Au3CoSn4 (P2/m)

Au3CoSn4 was built from Au3CuSn4 (P2/m; itself made from AuSn by substitution) by replacing Cu by Co.

Method
Structure relaxed by r2SCAN in the program VASP. Also run on that structure: all-electron LDA (VWN) (FLEUR). Relaxed separately: PBEsol (VASP) and the machine-learned potential PET-OMat-S.

Computing times, on virtual CPUs of a shared Intel Xeon server
Method | k-points | One run
r2SCAN (VASP) | 7×9×5 | not given
PBEsol (VASP) | 7×9×5 | not given
LDA (VWN) (FLEUR) | 7×9×5 | 28 min on 8 CPUs
MS2 (VASP) | 7×9×5 | not given
PET-OMat-S | n/a | under 1 s on 1 CPU
One run is the wall time to compute the 8-atom cell from scratch, at fixed geometry with those k-points, plus any analysis of its bands, orbitals and charges, which differs between methods.

r2SCAN tends to overstate a metal's moments. The density of states is a broadened average over interpolated bands, and can be 20% or more from the value at the Fermi level itself. The spins were started parallel, and another order may lie lower.

Structure
The crystal is monoclinic (P2/m). Its primitive cell in extended XYZ format, in Å:
8
Lattice="-0.1044 0 -5.4881 0 4.1811 0 7.3916 0 0.1085" pbc="T T T"
Co 0 0 0
Sn 6.291 2.091 -1.061
Sn 4.996 0 -4.113
Sn 2.291 0 -1.266
Sn 0.996 2.091 -4.319
Au -0.052 0 -2.744
Au 3.644 2.091 -2.69
Au 3.696 2.091 0.054

Stability
At 0 K, PET-OMat-S finds a vibration that is very soft or unstable.

Properties
Property | Method and value
Formation energy (eV/atom) | r2SCAN gives −0.077, PBEsol gives −0.176, PET-OMat-S gives −0.144
Spin moment per atom (μB) | r2SCAN gives 0.09, PBEsol gives 0.04, LDA (VWN) gives 0.02
Volume per atom (Å³) | r2SCAN gives 21.20, PBEsol gives 20.68, PET-OMat-S gives 21.79
Bulk modulus (GPa) | PET-OMat-S gives 80
Density of states at E_F (states/eV per atom) | r2SCAN gives 0.40, PBEsol gives 0.52, LDA (VWN) gives 0.57

It has no band gap in r2SCAN, and the states at the Fermi level are mainly Co d and Sn p.